Relaxed structures: La4SbSe2S

In La4SbSe2S, every Sb atom was replaced by As, Nb, W or Bi. Each began in the structure of La4SbSe2S, and the atoms and the lattice relaxed within its symmetry.

La4AsSe2S (Fmmm), relaxed in PBEsol (VASP):
{"group": "Fmmm", "cell": {"a": 8.497, "b": 11.979, "c": 16.9}, "sites": [["As", "8e", 0.25, 0.25, 0], ["La", "8d", 0.25, 0, 0.25], ["La", "8g", 0.2401, 0, 0.5], ["La", "16m", 0, 0.245, 0.3771], ["S", "8i", 0, 0, 0.373], ["Se", "8f", 0.25, 0.25, 0.25], ["Se", "8i", 0, 0, 0.1238]]}

La4NbSe2S (Fmmm), unstable to distortion according to a learned potential, relaxed in PBEsol (VASP):
{"group": "Fmmm", "cell": {"a": 8.081, "b": 11.868, "c": 17.909}, "sites": [["La", "8d", 0.25, 0, 0.25], ["La", "8g", 0.2437, 0, 0.5], ["La", "16m", 0, 0.2451, 0.3765], ["Nb", "8e", 0.25, 0.25, 0], ["S", "8i", 0, 0, 0.3686], ["Se", "8f", 0.25, 0.25, 0.25], ["Se", "8i", 0, 0, 0.1278]]}

La4WSe2S (Fmmm), unstable to distortion according to a learned potential, relaxed in PBEsol (VASP):
{"group": "Fmmm", "cell": {"a": 8.145, "b": 11.843, "c": 17.697}, "sites": [["La", "8d", 0.25, 0, 0.25], ["La", "8g", 0.2441, 0, 0.5], ["La", "16m", 0, 0.2455, 0.3813], ["S", "8i", 0, 0, 0.369], ["Se", "8f", 0.25, 0.25, 0.25], ["Se", "8i", 0, 0, 0.1275], ["W", "8e", 0.25, 0.25, 0]]}

La4BiSe2S (Fmmm), relaxed in PBEsol (VASP):
{"group": "Fmmm", "cell": {"a": 8.648, "b": 12.268, "c": 17.283}, "sites": [["Bi", "8e", 0.25, 0.25, 0], ["La", "8d", 0.25, 0, 0.25], ["La", "8g", 0.2399, 0, 0.5], ["La", "16m", 0, 0.2439, 0.3669], ["S", "8i", 0, 0, 0.3726], ["Se", "8f", 0.25, 0.25, 0.25], ["Se", "8i", 0, 0, 0.1244]]}

La4NbSe2S (Fmmm), held on the lattice of La4SbSe2S, relaxed in r2SCAN (VASP):
{"group": "Fmmm", "cell": {"a": 8.745, "b": 12.369, "c": 17.425}, "sites": [["La", "8d", 0.25, 0, 0.25], ["La", "8g", 0.2436, 0, 0.5], ["La", "16m", 0, 0.2452, 0.3774], ["Nb", "8e", 0.25, 0.25, 0], ["S", "8i", 0, 0, 0.3654], ["Se", "8f", 0.25, 0.25, 0.25], ["Se", "8i", 0, 0, 0.1302]]}

La4NbSe2S (Fmmm), held on the lattice of La4SbSe2S, relaxed in PBEsol (VASP):
{"group": "Fmmm", "cell": {"a": 8.624, "b": 12.196, "c": 17.174}, "sites": [["La", "8d", 0.25, 0, 0.25], ["La", "8g", 0.2428, 0, 0.5], ["La", "16m", 0, 0.2451, 0.3759], ["Nb", "8e", 0.25, 0.25, 0], ["S", "8i", 0, 0, 0.3679], ["Se", "8f", 0.25, 0.25, 0.25], ["Se", "8i", 0, 0, 0.128]]}
